Relaxed structures: RbKTl4Bi2

The amount of Sn in RbKTl4Bi2 was varied, by putting it in place of one Bi atom in cells of 32 and 16 atoms. In each cell the atoms and the lattice relaxed.

Sn substituting for Bi in RbKTl4Bi2 (R-3m), 12.5% Sn, relaxed in PBEsol (VASP) (doubtful: the k-mesh, or the interpolation on it, may be too coarse):
{"group": "R3m", "cell": {"a": 11.16, "c": 28.717}, "sites": [["Bi", "3a", 0, 0, 0.2502], ["Bi", "9b", 0.0007, 0.5004, 0.7511], ["Bi", "9b", 0.167, 0.3339, 0.5811], ["K", "3a", 0, 0, 0.4935], ["K", "9b", 0.1679, 0.3358, 0.8352], ["Rb", "3a", 0, 0, 0.9984], ["Rb", "9b", 0.1717, 0.3434, 0.3342], ["Sn", "3a", 0, 0, 0.7548], ["Tl", "3a", 0, 0, 0.1253], ["Tl", "3a", 0, 0, 0.3732], ["Tl", "3a", 0, 0, 0.6146], ["Tl", "3a", 0, 0, 0.8735], ["Tl", "9b", 0.1678, 0.3355, 0.2071], ["Tl", "9b", 0.1682, 0.3364, 0.7128], ["Tl", "9b", 0.1685, 0.3371, 0.958], ["Tl", "9b", 0.1692, 0.3384, 0.4594]]}

Sn substituting for Bi in RbKTl4Bi2 (R-3m), 25% Sn, relaxed in PBEsol (VASP):
16
Lattice="2.8254 4.8938 0 -2.8254 4.8938 0 -2.8254 -1.6313 18.388" pbc="T T T"
Rb -2.825 4.894 0.015
Tl 0 3.262 1.243
Sn 0 6.525 2.325
Tl -2.825 4.894 3.447
K 0 3.263 4.592
Tl 0 6.525 5.655
Bi -2.825 4.894 6.862
Tl 0 3.263 7.991
Rb 0 6.525 9.159
Tl -2.825 4.894 10.396
Bi 0 3.263 11.512
Tl -2.825 1.631 12.662
K -2.825 4.894 13.827
Tl 0 3.263 14.916
Bi -2.825 1.631 16.06
Tl -2.825 4.894 17.248
